Computed properties of CoNiInSb (Pmn21)

CoNiInSb was built from CoNiInBi (Pmn21; itself made from NiSi by substitution) by replacing Bi by Sb.

The geometry is from r2SCAN (VASP, 450 eV cutoff) under symmetry constraints. Single-point runs followed with the hybrid HSE06 (VASP). Values from PBEsol (VASP) and the machine-learned potential PET-OMat-S follow a separate relaxation.

Computing times, on virtual CPUs of a shared Intel Xeon server
Method | k-points | One run
r2SCAN (VASP) | 10×8×6 | not given
PBEsol (VASP) | 10×8×6 | not given
LAK (VASP) | 10×8×6 | not given
rMGGAC (VASP) | 10×8×6 | not given
HSE06 (VASP) | 10×8×6 | not given
PET-OMat-S | n/a | under 1 s on 1 CPU
PBEsol+DMFT (w2dynamics) | 10×8×6 | 14 min on 8 CPUs
One run is the wall time to compute the 8-atom cell from scratch, at fixed geometry with those k-points, plus any analysis of its bands, orbitals and charges, which differs between methods. HSE06 (VASP) takes its exact exchange from every second k-point along each axis. DMFT's k-points and times are for primitive cells, which can have fewer atoms, and one run covers its bands and all the iterations of its loop.

The properties listed below are for a state with no moment on Co or Ni. HSE06 tends to make a metal's bands too wide and its moments too large, so a GGA is often nearer to measurement. The density of states is a broadened average over interpolated bands, and can be 20% or more from the value at the Fermi level itself.

The crystal is orthorhombic, Pmn21 (No. 31), with a = 3.862 Å, b = 5.181 Å, c = 6.765 Å. Its sites are Co 2a (0, 0.267, 0.752); Ni 2a (0, 0.748, 0.748); In 2a (0, 0.001, 0.419); Sb 2a (0, 0.509, 0.081).

At 0 K, PET-OMat-S finds no imaginary vibration in a supercell of 64 atoms.

Method | Formation energy (eV/atom) | Volume per atom (Å³) | Bulk modulus (GPa) | Density of states within 0.4 eV of E_F (states/eV per atom)
r2SCAN | −0.037 | 16.92 | n/a | 0.63
HSE06 | n/a | n/a | n/a | 0.41
PBEsol | −0.114 | 16.62 | n/a | 0.69
PET-OMat-S | −0.066 | 17.33 | 112 | n/a

It has no band gap in r2SCAN, and the states at the Fermi level are mainly Co d and Ni d. It has none in HSE06 either. Dynamical mean-field theory (PBEsol+DMFT in w2dynamics; U = 7.3 eV and J = 0.88 eV on Co d; U = 8.5 eV and J = 0.93 eV on Ni d; a static U of 2 eV on Sb p) describes the paramagnet at 600 K. Such results depend on U and J, and some true Mott insulators stay metals. The paramagnet is a Fermi liquid. It has a mass enhancement of 1.4 and no large unscreened d moment.